Crystal record: HfNb2 (P-6m2)

HfNb2 was modelled from HfZr2 (P-6m2) by replacing Zr by Nb.

r2SCAN: meta-GGA DFT (our DFT code), gave the structure
HSE06: hybrid DFT (our DFT code), relaxed for itself

Computing times, on virtual CPUs of a shared AMD EPYC server
Method | k-points | One run
r2SCAN (our DFT code) | 9×9×13 | 28 s on 1 CPU
SCAN (GPAW) | 9×9×13 | not given
HSE06 (our DFT code) | 7×7×11 | 56 s on 2 CPUs
PBEsol+DMFT (w2dynamics) | 22×14×14 | not given
One run is the wall time to compute the 3-atom cell from scratch, at fixed geometry with those k-points, plus any analysis of its bands, orbitals and charges, which differs between methods. DMFT's k-points and times are for primitive cells, which can have fewer atoms, and one run covers its bands and all the iterations of its loop.

A machine-learned potential finds that this structure, once disturbed, distorts and gains at least 138 meV per atom. The plasma energy is the unscreened one, from the bands' slopes on the Fermi surface, which was sampled on a fine grid of its own, and not on the k-mesh. It is not the plasmon's energy, which is shifted by transitions between bands. Among metals that have been measured, Drude fits to optical data mostly come within 10% of such values for simple and noble metals. They are up to about 40% lower for transition metals and their compounds, and lower still for strongly correlated ones. The mean over directions is a root mean square. Spin-orbit coupling can matter with Hf: in tests on metals with 5d elements, it lowered the plasma energy by 5% typically and 17% at most. The product ρλ of resistivity and mean free path follows from the Fermi surface alone, which was sampled on a fine grid of its own, and not on the k-mesh. It assumes one mean free path λ for all electrons, and gives neither ρ nor λ by itself. The smaller it is, the less resistivity a thin film's or wire's surfaces add. As a guide to real films it is rough: among metals that have been measured, fits to resistivity against thickness match it for some, and are larger for most, at times tenfold. The mean over directions is a harmonic one. Spin-orbit coupling can matter with Hf: in tests on W and Pt, it raised ρλ by 10 to 25%. HSE06 tends to make a metal's bands too wide and its moments too large, so a GGA is often nearer to measurement.

The crystal is hexagonal (P-6m2). Its primitive cell in POSCAR format:
HfNb2
1.0
4.8911 0 0
-2.4456 4.2358 0
0 0 2.8115
Nb Hf
2 1
Direct
0.3333 0.6667 0
0.6667 0.3333 0.5
0 0 0

Property | r2SCAN | HSE06
Formation energy (eV/atom) | 0.223 | 0.249
Volume per atom (Å³) | 19.42 | 19.36
Drude plasma energy (mean over directions), in eV | 4.84 | n/a
Resistivity times mean free path, ρλ (mean over directions), in 10⁻¹⁶ Ω m² | 9.4 | n/a

It has no band gap in r2SCAN, and the states at the Fermi level are mainly Nb d and Hf d. It has none in HSE06 either. TM in the program VASP has no result, as it failed a test of convergence. Dynamical mean-field theory (PBEsol+DMFT in w2dynamics; U = 3 eV and J = 0.48 eV on Nb d) describes the paramagnet at 600 K. Such results depend on U and J. The paramagnet is a Fermi liquid. It has a mass enhancement of 1.1 and no large unscreened d moment.

At 0 K, PBEsol in our DFT code finds it unstable, with imaginary vibration at the zone centre (down to 93i cm⁻¹). In r2SCAN it is unstable against its elements.